Computed properties of Sb5Al3P4As4 (P1)

This crystal was derived from In5Al3P4As4 (Cm; itself made from In2PAs by substitution) by replacing In by Sb.

How was it computed?
PBEsol: plane-wave DFT (our DFT code), gave the structure
HSE06: hybrid DFT (VASP), at the PBEsol geometry

Computing times, on virtual CPUs of a shared Intel Xeon (Granite Rapids) server
Method | k-points | One run
PBEsol (our DFT code) | 6×3×2 | 5.1 min on 1 CPU
r2SCAN (our DFT code) | 6×3×2 | 3 min on 1 CPU
HSE06 (VASP) | 4×2×1 | not given
One run is the wall time to compute the 16-atom cell from scratch, at fixed geometry with those k-points, plus any analysis of its bands, orbitals and charges, which differs between methods.

An atom moved by 1.0 Å as the cell relaxed, so its bonds may not be those that it was built with. The cell's proportions changed by 61% as it relaxed. The relaxed crystal lies within 0.1 Å of the higher symmetry Cm. In a test of crystals so near a higher symmetry, about one in twenty had stopped over 1 meV per atom short of its minimum. The HSE06 k-mesh misses a band edge, which was reached by a step of 0.20 eV along the PBEsol bands. The formation energy's elemental references include orthorhombic P.

Where are the atoms?
The crystal is triclinic (P1). Its primitive cell in fractional coordinates:
a, b, c = 3.921, 8.192, 13.222 Å; α, β, γ = 104.46°, 98.63°, 103.86°
Al 0.2386 0.7133 0.7647
Al 0.0331 0.0792 0.9853
Al 0.6026 0.3352 0.8703
P 0.8472 0.8849 0.8097
P 0.3912 0.4686 0.3159
P 0.1041 0.637 0.5736
P 0.6416 0.2518 0.0291
As 0.0106 0.8962 0.1208
As 0.4422 0.2086 0.6768
As 0.2013 0.5216 0.881
As 0.754 0.0888 0.4174
Sb 0.7482 0.2494 0.2499
Sb 0.8021 0.9751 0.6301
Sb 0.3742 0.6542 0.091
Sb 0.0977 0.8667 0.3278
Sb 0.4614 0.4193 0.5067

What does the calculation predict?
Band gap (eV): PBEsol gives 0.10, HSE06 gives 0.41
Formation energy (eV/atom): PBEsol gives −0.056
Volume per atom (Å³): PBEsol gives 24.33
Bulk modulus (GPa): PBEsol gives 22

r2SCAN in our DFT code disagrees on the volume per atom, giving 26.45 Å³. PBEsol in the program VASP has no result, as its relaxation didn't settle in 14 steps. The machine-learned potential SevenNet-l3i5+D3(BJ) has no result, as it relaxes the crystal to another structure.

What is known of its stability?
At 0 K, PBEsol finds no imaginary vibration at the zone centre.